Relaxed structures: Ta2AsP

In Ta2AsP, one Ta atom in 18 (next to 2 As and 4 P) was replaced by Zr, Sn or Hf. All runs used one cell of 36 atoms, in which the atoms and the lattice relaxed.

Zr substituting for Ta (next to 2 As and 4 P) in Ta2AsP (Imm2), 1 in 18, relaxed in PBE:
{"group": "Imm2", "cell": {"a": 10.162, "b": 10.276, "c": 11.63}, "sites": [["As", "2a", 0, 0, 0.9994], ["As", "4c", 0.1658, 0.5, 0.4986], ["As", "4d", 0, 0.3312, 0.9983], ["As", "8e", 0.1674, 0.1659, 0.5003], ["P", "2b", 0, 0.5, 0.7494], ["P", "4c", 0.1671, 0, 0.249], ["P", "4d", 0, 0.1669, 0.7489], ["P", "8e", 0.1692, 0.3298, 0.2502], ["Ta", "2a", 0, 0, 0.4117], ["Ta", "4c", 0.1667, 0.5, 0.9109], ["Ta", "4c", 0.1667, 0, 0.672], ["Ta", "4d", 0, 0.1657, 0.1711], ["Ta", "4d", 0, 0.3314, 0.4126], ["Ta", "8e", 0.1658, 0.3343, 0.671], ["Ta", "8e", 0.1663, 0.1667, 0.9116], ["Zr", "2b", 0, 0.5, 0.171]]}

Sn substituting for Ta (next to 2 As and 4 P) in Ta2AsP (Imm2), 1 in 18, relaxed in PBE:
{"group": "Imm2", "cell": {"a": 10.169, "b": 10.344, "c": 11.633}, "sites": [["As", "2a", 0, 0, 0.9973], ["As", "4c", 0.1649, 0.5, 0.4963], ["As", "4d", 0, 0.3301, 0.0013], ["As", "8e", 0.1668, 0.1647, 0.4995], ["P", "2b", 0, 0.5, 0.7499], ["P", "4c", 0.1699, 0, 0.2484], ["P", "4d", 0, 0.1664, 0.7484], ["P", "8e", 0.1753, 0.3199, 0.2504], ["Sn", "2b", 0, 0.5, 0.1901], ["Ta", "2a", 0, 0, 0.4092], ["Ta", "4c", 0.167, 0.5, 0.9108], ["Ta", "4c", 0.1671, 0, 0.6717], ["Ta", "4d", 0, 0.1605, 0.1707], ["Ta", "4d", 0, 0.329, 0.4102], ["Ta", "8e", 0.1625, 0.3357, 0.6696], ["Ta", "8e", 0.1658, 0.168, 0.9117]]}

Hf substituting for Ta (next to 2 As and 4 P) in Ta2AsP (Imm2), 1 in 18, relaxed in PBE:
{"group": "Imm2", "cell": {"a": 10.157, "b": 10.271, "c": 11.623}, "sites": [["As", "2a", 0, 0, 0.9993], ["As", "4c", 0.166, 0.5, 0.4988], ["As", "4d", 0, 0.3317, 0.999], ["As", "8e", 0.1672, 0.1661, 0.5001], ["Hf", "2b", 0, 0.5, 0.1717], ["P", "2b", 0, 0.5, 0.7495], ["P", "4c", 0.1671, 0, 0.249], ["P", "4d", 0, 0.1668, 0.7488], ["P", "8e", 0.1688, 0.3303, 0.25], ["Ta", "2a", 0, 0, 0.4116], ["Ta", "4c", 0.1669, 0.5, 0.9111], ["Ta", "4c", 0.1671, 0, 0.6717], ["Ta", "4d", 0, 0.1655, 0.1711], ["Ta", "4d", 0, 0.3319, 0.4123], ["Ta", "8e", 0.1659, 0.3341, 0.6711], ["Ta", "8e", 0.1663, 0.1669, 0.9115]]}
